Relaxed structures: Hf4CN3

One point defect at a time was put into Hf4CN3: C vacancy; N vacancy (site 1 of 2); Hf vacancy (next to 1 C and 5 N). The perfect cell has 32 atoms. Its lattice was held, and the atoms relaxed.

A neutral C vacancy in Hf4CN3 (Cmmm), 32-atom cell, relaxed in r2SCAN (VASP):
{"group": "Fmmm", "cell": {"a": 6.419, "b": 12.868, "c": 18.17}, "sites": [["C", "4b", 0, 0, 0.5], ["C", "8c", 0, 0.25, 0.25], ["Hf", "8i", 0, 0, 0.1254], ["Hf", "8i", 0, 0, 0.3777], ["Hf", "16k", 0.25, 0.1264, 0.25], ["Hf", "16m", 0, 0.2493, 0.3751], ["Hf", "16o", 0.2452, 0.1262, 0.5], ["N", "8h", 0, 0.2484, 0.5], ["N", "8i", 0, 0, 0.2495], ["N", "32p", 0.2499, 0.1253, 0.3739]]}

A neutral N vacancy (site 1 of 2) in Hf4CN3 (Cmmm), 32-atom cell, relaxed in r2SCAN (VASP):
{"group": "Fmmm", "cell": {"a": 6.419, "b": 12.868, "c": 18.17}, "sites": [["C", "8h", 0, 0.2493, 0.5], ["C", "8i", 0, 0, 0.2501], ["Hf", "8i", 0, 0, 0.1274], ["Hf", "8i", 0, 0, 0.3747], ["Hf", "16k", 0.25, 0.1234, 0.25], ["Hf", "16m", 0, 0.25, 0.123], ["Hf", "16o", 0.2459, 0.1276, 0.5], ["N", "4b", 0, 0, 0.5], ["N", "8c", 0, 0.25, 0.25], ["N", "32p", 0.2489, 0.1258, 0.3738]]}

A neutral N vacancy (site 1 of 2) in Hf4CN3 (Cmmm), 32-atom cell, relaxed in PBEsol (Quantum ESPRESSO):
{"group": "Fmmm", "cell": {"a": 6.398, "b": 12.817, "c": 18.1}, "sites": [["C", "8h", 0, 0.2494, 0.5], ["C", "8i", 0, 0, 0.25], ["Hf", "8i", 0, 0, 0.1278], ["Hf", "8i", 0, 0, 0.3748], ["Hf", "16k", 0.25, 0.124, 0.25], ["Hf", "16m", 0, 0.2499, 0.1236], ["Hf", "16o", 0.2454, 0.1277, 0.5], ["N", "4b", 0, 0, 0.5], ["N", "8c", 0, 0.25, 0.25], ["N", "32p", 0.2495, 0.1254, 0.3743]]}

A neutral Hf vacancy (next to 1 C and 5 N) in Hf4CN3 (Cmmm), 32-atom cell, relaxed in r2SCAN (VASP):
{"group": "Fmm2", "cell": {"a": 6.419, "b": 12.868, "c": 18.17}, "sites": [["C", "4a", 0, 0, 0.5011], ["C", "4a", 0, 0, 0.9957], ["C", "8c", 0, 0.2496, 0.2498], ["Hf", "4a", 0, 0, 0.3776], ["Hf", "4a", 0, 0, 0.6246], ["Hf", "4a", 0, 0, 0.8739], ["Hf", "8c", 0, 0.24, 0.1259], ["Hf", "8c", 0, 0.2496, 0.8735], ["Hf", "16e", 0.2469, 0.1243, 0.2461], ["Hf", "16e", 0.247, 0.1216, 0.0039], ["N", "4a", 0, 0, 0.2563], ["N", "4a", 0, 0, 0.7493], ["N", "8c", 0, 0.2493, 0.9998], ["N", "16e", 0.2356, 0.1308, 0.6247], ["N", "16e", 0.2499, 0.1254, 0.3752]]}

A neutral Hf vacancy (next to 1 C and 5 N) in Hf4CN3 (Cmmm), 32-atom cell, relaxed in PBEsol (Quantum ESPRESSO):
{"group": "Fmm2", "cell": {"a": 6.398, "b": 12.817, "c": 18.1}, "sites": [["C", "4a", 0, 0, 0.501], ["C", "4a", 0, 0, 0.9962], ["C", "8c", 0, 0.2497, 0.2498], ["Hf", "4a", 0, 0, 0.3774], ["Hf", "4a", 0, 0, 0.6247], ["Hf", "4a", 0, 0, 0.8739], ["Hf", "8c", 0, 0.2403, 0.1256], ["Hf", "8c", 0, 0.2497, 0.8739], ["Hf", "16e", 0.2471, 0.124, 0.2464], ["Hf", "16e", 0.2473, 0.1221, 0.0036], ["N", "4a", 0, 0, 0.2556], ["N", "4a", 0, 0, 0.7494], ["N", "8c", 0, 0.2495, 0.9998], ["N", "16e", 0.2364, 0.1303, 0.6248], ["N", "16e", 0.2499, 0.1254, 0.3751]]}
